Relaxed structures: Ba5Sr2Ca5

One point defect at a time was put into Ba5Sr2Ca5: Ca vacancy (site 3 of 3); Sr vacancy; Ca-on-Ba antisite (next to 2 Ba, 8 Ca and 4 Sr). The perfect cell has 36 atoms. Its lattice was held, and the atoms relaxed.

A neutral Ca vacancy (site 3 of 3) in Ba5Sr2Ca5 (C2/m), 36-atom cell, relaxed in r2SCAN:
35
Lattice="-7.123 -10.0843 -0.0153 -7.123 10.0843 -0.0153 4.6779 0 -13.3346" pbc="T T T"
Ca 2.119 -3.417 -13.281
Ba 4.488 0 -13.331
Ca 2.119 3.417 -13.281
Sr -2.365 -6.753 -10.159
Ca -7.007 0 -10.207
Sr -2.439 0 -10.169
Sr -2.365 6.753 -10.159
Ca -0.03 -3.333 -10.023
Ca -0.03 3.333 -10.023
Ba -4.85 -3.48 -9.906
Ba 2.238 0 -9.923
Ba -4.85 3.48 -9.906
Ca -4.774 -6.705 -6.708
Ba -7.224 -3.37 -6.658
Ba -2.34 -3.329 -6.699
Ba -9.442 0 -6.748
Ca -4.822 0 -6.72
Ba -2.34 3.329 -6.699
Ba -7.224 3.37 -6.658
Ca -4.774 6.705 -6.708
Ba -0.025 0 -6.565
Ca -9.574 -3.513 -3.47
Ca -9.574 3.513 -3.47
Ba -4.762 -3.34 -3.38
Ca -2.514 0 -3.398
Ba -4.762 3.34 -3.38
Sr -7.149 -6.792 -3.212
Sr -7.2 0 -3.2
Sr -7.149 6.792 -3.212
Ba -11.61 0 -3.107
Ca -11.705 -3.315 -0.066
Ca -4.489 0 -0.068
Ca -11.705 3.315 -0.066
Ba -7.18 -3.304 -0.025
Ba -7.18 3.304 -0.025

A neutral Ca vacancy (site 3 of 3) in Ba5Sr2Ca5 (C2/m), 36-atom cell, relaxed in PBEsol:
35
Lattice="-6.9298 -9.7588 -0.0007 -6.9298 9.7588 -0.0007 4.5776 0 -12.9706" pbc="T T T"
Ca 2.102 -3.312 -12.889
Ca 2.102 3.312 -12.889
Ca -6.807 0 -9.897
Sr -2.382 0 -9.886
Sr -2.266 -6.543 -9.847
Sr -2.266 6.543 -9.847
Ba -4.697 -3.372 -9.658
Ca -0.044 -3.221 -9.715
Ba 2.195 0 -9.691
Ca -0.044 3.221 -9.715
Ba -4.697 3.372 -9.658
Ca -4.634 -6.494 -6.517
Ba -6.963 -3.259 -6.461
Ba -2.313 -3.229 -6.489
Ba -9.214 0 -6.535
Ca -4.684 0 -6.517
Ba -2.313 3.229 -6.489
Ba -6.963 3.259 -6.461
Ca -4.634 6.494 -6.517
Ba 0.014 0 -6.412
Ca -9.282 -3.391 -3.37
Ca -9.282 3.391 -3.37
Ca -2.417 0 -3.32
Ba -4.622 -3.238 -3.227
Ba -4.622 3.238 -3.227
Sr -6.951 -6.573 -3.124
Sr -7.013 0 -3.102
Sr -6.951 6.573 -3.124
Ba -11.301 0 -2.989
Ca -11.379 -3.173 -0.053
Ca -4.378 0 -0.072
Ca -11.379 3.173 -0.053
Ba -6.98 -3.199 -0.008
Ba -0.183 0 -0.005
Ba -6.98 3.199 -0.008

A neutral Sr vacancy in Ba5Sr2Ca5 (C2/m), 36-atom cell, relaxed in r2SCAN:
35
Lattice="-7.123 -10.0843 -0.0153 -7.123 10.0843 -0.0153 4.6779 0 -13.3346" pbc="T T T"
Ca -6.798 -3.046 -13.27
Ca -0.007 0 -13.262
Ca -6.798 3.046 -13.27
Ba -2.385 -3.657 -13.194
Ba -2.385 3.657 -13.194
Ca -6.868 0 -10.343
Sr -2.359 -6.832 -10.204
Sr -2.467 0 -10.209
Sr -2.359 6.832 -10.204
Ba -4.737 -3.474 -9.866
Ca -0.019 -3.323 -9.909
Ba 2.31 0 -9.942
Ca -0.019 3.323 -9.909
Ba -4.737 3.474 -9.866
Ca -4.843 0 -6.908
Ba -7.253 -3.655 -6.775
Ba -7.253 3.655 -6.775
Ca -4.685 -6.863 -6.749
Ba -0.1 0 -6.705
Ca -4.685 6.863 -6.749
Ba -9.075 0 -6.558
Ba -2.536 -3.265 -6.36
Ba -2.536 3.265 -6.36
Ba -11.797 0 -3.43
Ca -9.779 -3.685 -3.302
Ba -5.617 -2.238 -3.344
Ca -2.212 0 -3.302
Ba -5.617 2.238 -3.344
Ca -9.779 3.685 -3.302
Sr -6.886 -6.579 -3.177
Sr -6.886 6.579 -3.177
Ca -8.891 0 -0.642
Ca -2.73 -3.356 -0.166
Ca -2.73 3.356 -0.166
Ba -0.062 0 -0.027

A neutral Sr vacancy in Ba5Sr2Ca5 (C2/m), 36-atom cell, relaxed in PBEsol:
35
Lattice="-6.9298 -9.7588 -0.0007 -6.9298 9.7588 -0.0007 4.5776 0 -12.9706" pbc="T T T"
Ca -6.61 -2.934 -12.904
Ca 0.019 0 -12.897
Ca -6.61 2.934 -12.904
Ba -2.299 -3.53 -12.822
Ba -2.299 3.53 -12.822
Ca -6.689 0 -10.025
Sr -2.267 -6.607 -9.905
Sr -2.373 0 -9.892
Sr -2.267 6.607 -9.905
Ba 2.254 0 -9.661
Ba -4.591 -3.353 -9.617
Ca -0.026 -3.226 -9.607
Ca -0.026 3.226 -9.607
Ba -4.591 3.353 -9.617
Ca -4.708 0 -6.701
Ca -4.524 -6.661 -6.564
Ba -6.994 -3.535 -6.574
Ba -6.994 3.535 -6.574
Ca -4.524 6.661 -6.564
Ba -0.063 0 -6.494
Ba -8.833 0 -6.268
Ba -2.492 -3.18 -6.186
Ba -2.492 3.18 -6.186
Ca -9.463 -3.504 -3.218
Ba -5.454 -2.147 -3.231
Ba -11.525 0 -3.248
Ca -2.139 0 -3.228
Ba -5.454 2.147 -3.231
Ca -9.463 3.504 -3.218
Sr -6.677 -6.336 -3.104
Sr -6.677 6.336 -3.104
Ca -8.621 0 -0.638
Ca -2.65 -3.259 -0.151
Ca -2.65 3.259 -0.151
Ba -0.099 0 -0.001

A neutral Ca-on-Ba antisite (next to 2 Ba, 8 Ca and 4 Sr) in Ba5Sr2Ca5 (C2/m), 36-atom cell, relaxed in r2SCAN:
{"group": "C2/m", "cell": {"a": 14.246, "b": 20.169, "c": 14.131, "beta": 109.21}, "sites": [["Ba", "4g", 0, 0.3339, 0], ["Ba", "4i", 0.0873, 0, 0.7521], ["Ba", "4i", 0.1691, 0, 0.4965], ["Ba", "8j", 0.0856, 0.3331, 0.748], ["Ba", "8j", 0.1702, 0.3334, 0.4979], ["Ca", "2a", 0, 0, 0], ["Ca", "2d", 0, 0.5, 0.5], ["Ca", "4h", 0, 0.1667, 0.5], ["Ca", "4i", 0.1756, 0.5, 0.9959], ["Ca", "4i", 0.2496, 0, 0.2432], ["Ca", "8j", 0.1728, 0.1638, 0.9962], ["Ca", "8j", 0.2455, 0.1671, 0.7505], ["Sr", "4i", 0.0834, 0.5, 0.2412], ["Sr", "8j", 0.0826, 0.1656, 0.2404]]}

A neutral Ca-on-Ba antisite (next to 2 Ba, 8 Ca and 4 Sr) in Ba5Sr2Ca5 (C2/m), 36-atom cell, relaxed in PBEsol:
{"group": "C2/m", "cell": {"a": 13.86, "b": 19.518, "c": 13.755, "beta": 109.43}, "sites": [["Ba", "4g", 0, 0.3335, 0], ["Ba", "4i", 0.0878, 0, 0.7549], ["Ba", "4i", 0.1656, 0, 0.4973], ["Ba", "8j", 0.0873, 0.3336, 0.7515], ["Ba", "8j", 0.1668, 0.3335, 0.4979], ["Ca", "2a", 0, 0, 0], ["Ca", "2d", 0, 0.5, 0.5], ["Ca", "4h", 0, 0.1669, 0.5], ["Ca", "4i", 0.173, 0.5, 0.9945], ["Ca", "4i", 0.2491, 0, 0.246], ["Ca", "8j", 0.1714, 0.1642, 0.9951], ["Ca", "8j", 0.2461, 0.167, 0.7493], ["Sr", "4i", 0.0848, 0.5, 0.2433], ["Sr", "8j", 0.0837, 0.1664, 0.2429]]}
